Relaxed structures: LiCl

A uniaxial stress strained LiCl along [111]. Positive strain is tensile. The atoms and the rest of the lattice relaxed, so that the only stress is the imposed one.

LiCl (Fm-3m), -2% uniaxial strain along [111], relaxed in r2SCAN (GPAW) (doubtful):
{"group": "R-3m", "cell": {"a": 3.634, "c": 8.686}, "sites": [["Cl", "3b", 0, 0, 0.5], ["Li", "3a", 0, 0, 0]]}

LiCl (Fm-3m), -1% uniaxial strain along [111], relaxed in r2SCAN (GPAW) (doubtful):
{"group": "R-3m", "cell": {"a": 3.626, "c": 8.775}, "sites": [["Cl", "3b", 0, 0, 0.5], ["Li", "3a", 0, 0, 0]]}

LiCl (Fm-3m), +1% uniaxial strain along [111], relaxed in r2SCAN (GPAW) (doubtful):
{"group": "R-3m", "cell": {"a": 3.611, "c": 8.952}, "sites": [["Cl", "3b", 0, 0, 0.5], ["Li", "3a", 0, 0, 0]]}

LiCl (Fm-3m), +2% uniaxial strain along [111], relaxed in r2SCAN (GPAW) (doubtful):
{"group": "R-3m", "cell": {"a": 3.605, "c": 9.041}, "sites": [["Cl", "3b", 0, 0, 0.5], ["Li", "3a", 0, 0, 0]]}

LiCl (Fm-3m), +2% uniaxial strain along [111], other dimensions held, relaxed in r2SCAN (GPAW) (doubtful):
{"group": "R-3m", "cell": {"a": 3.619, "c": 9.041}, "sites": [["Cl", "3b", 0, 0, 0.5], ["Li", "3a", 0, 0, 0]]}
